Relaxed structures: Hf2NbVN4

One point defect at a time was put into Hf2NbVN4: N vacancy (next to 4 Hf, 1 Nb and 1 V); V vacancy. The perfect cell has 32 atoms. Its lattice was held, and the atoms relaxed.

A neutral N vacancy (next to 4 Hf, 1 Nb and 1 V) in Hf2NbVN4 (Cm), 32-atom cell, relaxed in r2SCAN:
31
Lattice="5.1465 -4.6823 -0.058 4.1509 1.5608 5.3786 -0.9956 -6.243 5.4365" pbc="T T T"
N 5.107 -4.656 -0.025
V 3.463 -3.13 0.552
N 2.385 -1.54 1.388
Hf 6.036 -4.682 1.87
Hf 0.884 -3.11 1.938
N 4.665 -3.125 2.648
N 4.663 -6.243 2.651
Hf 3.29 -4.69 3.422
Hf 3.31 -1.553 3.409
N 7.029 -4.684 3.933
N 1.861 -6.252 4
N 1.888 -3.103 3.994
Nb 5.756 -6.233 4.766
Nb 0.594 -4.678 4.823
Nb 5.754 -3.131 4.763
N 4.132 -7.806 5.387
N 4.13 -4.676 5.389
N 4.107 -1.594 5.412
V 7.613 -4.704 5.938
V 2.503 -6.22 5.966
V 2.458 -3.105 5.992
N 6.491 -6.246 6.785
N 1.364 -4.668 6.84
N 6.492 -3.148 6.783
Hf 5.027 -7.817 7.323
Hf 5.01 -4.686 7.337
N 3.664 -3.116 8.087
Hf 7.435 -6.244 8.809
Hf 2.303 -4.679 8.852
N 6.037 -7.817 9.381
Nb 4.711 -6.255 10.193

A neutral N vacancy (next to 4 Hf, 1 Nb and 1 V) in Hf2NbVN4 (Cm), 32-atom cell, relaxed in PBEsol:
31
Lattice="5.1131 -4.6547 -0.0374 4.145 1.5516 5.3338 -0.9681 -6.2063 5.3712" pbc="T T T"
N 5.068 -4.636 -0.001
V 3.492 -3.109 0.579
N 2.402 -1.533 1.354
Hf 6.028 -4.653 1.891
Hf 0.904 -3.096 1.935
N 4.639 -6.206 2.623
N 4.643 -3.105 2.623
Hf 3.267 -4.662 3.385
Hf 3.275 -1.556 3.382
N 6.992 -4.659 3.946
N 1.842 -6.212 3.99
N 1.881 -3.085 3.987
Nb 5.689 -6.198 4.719
Nb 5.682 -3.124 4.717
Nb 0.56 -4.644 4.753
N 4.106 -7.757 5.359
N 4.1 -4.656 5.361
N 4.096 -1.573 5.369
V 2.545 -6.194 5.899
V 7.628 -4.671 5.908
V 2.512 -3.082 5.942
N 6.501 -6.205 6.704
N 1.42 -4.642 6.734
N 6.504 -3.13 6.701
Hf 5.055 -7.778 7.263
Hf 5.039 -4.648 7.276
N 3.666 -3.1 7.996
Hf 7.402 -6.204 8.727
Hf 2.295 -4.639 8.765
N 6.01 -7.77 9.332
Nb 4.694 -6.216 10.098

A neutral V vacancy in Hf2NbVN4 (Cm), 32-atom cell, relaxed in r2SCAN:
31
Lattice="5.1465 -4.6823 -0.058 4.1509 1.5608 5.3786 -0.9956 -6.243 5.4365" pbc="T T T"
N 5.147 -4.686 -0.045
V 3.468 -3.097 0.574
N 2.299 -1.595 1.404
Hf 6.059 -4.68 1.879
Hf 0.851 -3.161 1.955
N 4.658 -6.248 2.647
N 4.656 -3.119 2.636
Hf 3.28 -4.704 3.442
Hf 3.289 -1.556 3.378
N 7.011 -4.681 3.947
N 1.82 -6.25 3.975
N 1.886 -3.121 3.997
Nb 5.719 -6.263 4.75
Nb 0.639 -4.67 4.85
Nb 5.749 -3.084 4.759
N 4.23 -7.934 5.341
N 4.224 -4.579 5.318
N 4.135 -1.543 5.384
V 7.606 -4.675 5.937
V 2.459 -3.133 6.004
N 6.495 -6.23 6.768
N 1.304 -4.641 6.828
N 6.479 -3.137 6.777
Hf 4.992 -7.753 7.314
Hf 4.982 -4.7 7.274
N 3.644 -3.135 8.095
N 3.705 -6.233 8.223
Hf 7.419 -6.224 8.843
Hf 2.303 -4.688 8.844
N 6.044 -7.797 9.358
Nb 4.77 -6.271 10.216

A neutral V vacancy in Hf2NbVN4 (Cm), 32-atom cell, relaxed in PBEsol:
31
Lattice="5.1131 -4.6547 -0.0374 4.145 1.5516 5.3338 -0.9681 -6.2063 5.3712" pbc="T T T"
N 5.096 -4.659 -0.016
V 3.478 -3.074 0.592
N 2.327 -1.586 1.37
Hf 6.052 -4.655 1.89
Hf 0.874 -3.145 1.953
N 4.64 -6.21 2.622
N 4.639 -3.103 2.616
Hf 3.271 -1.547 3.35
Hf 3.265 -4.675 3.397
N 1.818 -6.215 3.957
N 6.971 -4.656 3.958
N 1.876 -3.104 3.99
Nb 5.66 -6.222 4.712
Nb 5.697 -3.067 4.715
Nb 0.618 -4.655 4.781
N 4.205 -7.885 5.313
N 4.195 -4.554 5.28
N 4.116 -1.535 5.354
V 7.615 -4.652 5.906
V 2.495 -3.117 5.952
N 6.505 -6.194 6.695
N 1.354 -4.612 6.728
N 6.491 -3.119 6.696
Hf 4.997 -4.671 7.22
Hf 5.004 -7.706 7.268
N 3.651 -3.119 8.011
N 3.706 -6.192 8.133
Hf 2.308 -4.661 8.745
Hf 7.4 -6.189 8.761
N 6.029 -7.744 9.307
Nb 4.743 -6.223 10.109
